Relaxed structures: MgGeN2

Biaxial strain was applied to MgGeN2 in the (0001) plane. Positive strain is tensile. Indices refer to the conventional cell of the ordered crystal (R3m). The atoms and the rest of the lattice relaxed, so that the only stress is the imposed one.

MgGeN2 (R3m), -2% biaxial strain in the (0001) plane, relaxed in PBE (Quantum ESPRESSO):
{"group": "R3m", "cell": {"a": 3.17, "c": 16.448}, "sites": [["Ge", "3a", 0, 0, 0.5089], ["Mg", "3a", 0, 0, 0.9966], ["N", "3a", 0, 0, 0.1281], ["N", "3a", 0, 0, 0.6164]]}

MgGeN2 (R3m), -1% biaxial strain in the (0001) plane, relaxed in PBE (Quantum ESPRESSO):
{"group": "R3m", "cell": {"a": 3.202, "c": 16.389}, "sites": [["Ge", "3a", 0, 0, 0.4912], ["Mg", "3a", 0, 0, 0.0038], ["N", "3a", 0, 0, 0.3832], ["N", "3a", 0, 0, 0.8718]]}

MgGeN2 (R3m), +1% biaxial strain in the (0001) plane, relaxed in PBE (Quantum ESPRESSO):
{"group": "R3m", "cell": {"a": 3.267, "c": 16.27}, "sites": [["Ge", "3a", 0, 0, 0.4916], ["Mg", "3a", 0, 0, 0.0045], ["N", "3a", 0, 0, 0.3824], ["N", "3a", 0, 0, 0.8715]]}

MgGeN2 (R3m), +2% biaxial strain in the (0001) plane, relaxed in PBE (Quantum ESPRESSO):
{"group": "R3m", "cell": {"a": 3.299, "c": 16.21}, "sites": [["Ge", "3a", 0, 0, 0.5082], ["Mg", "3a", 0, 0, 0.9951], ["N", "3a", 0, 0, 0.1286], ["N", "3a", 0, 0, 0.618]]}

MgGeN2 (R3m), +2% biaxial strain in the (0001) plane, other dimensions held, relaxed in PBE (Quantum ESPRESSO):
{"group": "R3m", "cell": {"a": 3.299, "c": 16.328}, "sites": [["Ge", "3a", 0, 0, 0.5085], ["Mg", "3a", 0, 0, 0.9951], ["N", "3a", 0, 0, 0.1287], ["N", "3a", 0, 0, 0.6177]]}
